Relaxed structures: GdPt4In

Biaxial strain was applied to GdPt4In in the (001) plane. Positive strain is tensile. The atoms and the rest of the lattice relaxed, so that the only stress is the imposed one.

GdPt4In (F-43m), spin-polarized, unstable to distortion according to a learned potential, relaxed in PBEsol:
{"group": "F-43m", "cell": {"a": 7.555}, "sites": [["Gd", "4a", 0, 0, 0], ["In", "4d", 0.25, 0.25, 0.75], ["Pt", "16e", 0.1246, 0.1246, 0.3754]]}

GdPt4In (F-43m), -0.75% biaxial strain in the (001) plane, spin-polarized, relaxed in PBEsol:
{"group": "I-4m2", "cell": {"a": 5.302, "c": 7.625}, "sites": [["Gd", "2a", 0, 0, 0], ["In", "2c", 0, 0.5, 0.25], ["Pt", "8i", 0, 0.249, 0.6248]]}

GdPt4In (F-43m), +0.75% biaxial strain in the (001) plane, spin-polarized, relaxed in PBEsol:
{"group": "I-4m2", "cell": {"a": 5.382, "c": 7.487}, "sites": [["Gd", "2a", 0, 0, 0], ["In", "2d", 0, 0.5, 0.75], ["Pt", "8i", 0, 0.2494, 0.3757]]}

GdPt4In (F-43m), +1.5% biaxial strain in the (001) plane, spin-polarized, relaxed in PBEsol:
{"group": "I-4m2", "cell": {"a": 5.422, "c": 7.42}, "sites": [["Gd", "2a", 0, 0, 0], ["In", "2c", 0, 0.5, 0.25], ["Pt", "8i", 0, 0.2497, 0.6241]]}

GdPt4In (F-43m), +1.5% biaxial strain in the (001) plane, other dimensions held, spin-polarized, relaxed in PBEsol:
{"group": "I-4m2", "cell": {"a": 5.422, "c": 7.555}, "sites": [["Gd", "2a", 0, 0, 0], ["In", "2c", 0, 0.5, 0.25], ["Pt", "8i", 0, 0.2494, 0.6244]]}
